Relaxed structures: La3TiSb5

In La3TiSb5, every Ti atom was replaced by Sc, V, Mn or Nb. Each began in the structure of La3TiSb5, and the atoms and the lattice relaxed within its symmetry.

La3TiSb5 (P63/mcm), relaxed in PBEsol (VASP):
{"group": "P6_3/mcm", "cell": {"a": 9.429, "c": 6.226}, "sites": [["La", "6g", 0, 0.3835, 0.25], ["Sb", "4d", "1/3", "2/3", 0], ["Sb", "6g", 0, 0.2512, 0.75], ["Ti", "2b", 0, 0, 0]]}

La3NbSb5 (P63/mcm), relaxed in PBEsol (VASP):
{"group": "P6_3/mcm", "cell": {"a": 9.432, "c": 6.224}, "sites": [["La", "6g", 0, 0.3831, 0.25], ["Nb", "2b", 0, 0, 0], ["Sb", "4d", "1/3", "2/3", 0], ["Sb", "6g", 0, 0.2571, 0.75]]}

La3MnSb5 (P63/mcm), held on the lattice of La3TiSb5, spin-polarized, relaxed in PBEsol (VASP):
{"group": "P6_3/mcm", "cell": {"a": 9.429, "c": 6.226}, "sites": [["La", "6g", 0, 0.3815, 0.25], ["Mn", "2b", 0, 0, 0], ["Sb", "4d", "1/3", "2/3", 0], ["Sb", "6g", 0, 0.2446, 0.75]]}
